Relaxed structures: La5Si3

Shear strain was applied to La5Si3 between [100] and [001]. The strain is the decrease of the right angle between them, in hundredths of a radian. Only the atoms relaxed in the strained cells.

La5Si3 (I4/mcm), unstable to distortion according to a learned potential, relaxed in PBEsol (GPAW):
{"group": "I4/mcm", "cell": {"a": 7.928, "c": 13.575}, "sites": [["La", "4c", 0, 0, 0], ["La", "16l", 0.1798, 0.3202, 0.3514], ["Si", "4a", 0, 0, 0.25], ["Si", "8h", 0.1125, 0.3875, 0]]}

La5Si3 (I4/mcm), unstable to distortion according to a learned potential, relaxed in r2SCAN+D3(BJ) (VASP):
{"group": "I4/mcm", "cell": {"a": 8.01, "c": 13.705}, "sites": [["La", "4c", 0, 0, 0], ["La", "16l", 0.1794, 0.3206, 0.352], ["Si", "4a", 0, 0, 0.25], ["Si", "8h", 0.1125, 0.3875, 0]]}

La5Si3 (I4/mcm), +1.2% shear strain between [100] and [001], relaxed in PBEsol (GPAW):
{"group": "C2/c", "cell": {"a": 15.638, "b": 7.929, "c": 7.929, "beta": 119.78}, "sites": [["La", "4d", 0.25, 0.25, 0.5], ["La", "8f", 0.1011, 0.0706, 0.6725], ["La", "8f", 0.1017, 0.4302, 0.0326], ["Si", "4e", 0, 0.2498, 0.25], ["Si", "8f", 0.2497, 0.1375, 0.1122]]}

La5Si3 (I4/mcm), +2.4% shear strain between [100] and [001], relaxed in PBEsol (GPAW):
{"group": "C2/c", "cell": {"a": 15.556, "b": 7.929, "c": 7.929, "beta": 119.26}, "sites": [["La", "4d", 0.25, 0.25, 0.5], ["La", "8f", 0.1008, 0.0711, 0.6733], ["La", "8f", 0.102, 0.4306, 0.0341], ["Si", "4e", 0, 0.2496, 0.25], ["Si", "8f", 0.2494, 0.1375, 0.1119]]}

La5Si3 (I4/mcm), +3.6% shear strain between [100] and [001], relaxed in PBEsol (GPAW):
{"group": "C2/c", "cell": {"a": 15.474, "b": 7.929, "c": 7.93, "beta": 118.74}, "sites": [["La", "4d", 0.25, 0.25, 0.5], ["La", "8f", 0.1005, 0.0716, 0.6742], ["La", "8f", 0.1024, 0.4311, 0.0356], ["Si", "4e", 0, 0.2493, 0.25], ["Si", "8f", 0.2491, 0.1376, 0.1117]]}

La5Si3 (I4/mcm), +3.6% shear strain between [100] and [001], relaxed in r2SCAN+D3(BJ) (VASP):
{"group": "C2/c", "cell": {"a": 15.625, "b": 8.01, "c": 8.012, "beta": 118.76}, "sites": [["La", "4d", 0.25, 0.25, 0.5], ["La", "8f", 0.1012, 0.0716, 0.6756], ["La", "8f", 0.1029, 0.4302, 0.0361], ["Si", "4e", 0, 0.2489, 0.25], ["Si", "8f", 0.2492, 0.1375, 0.1118]]}
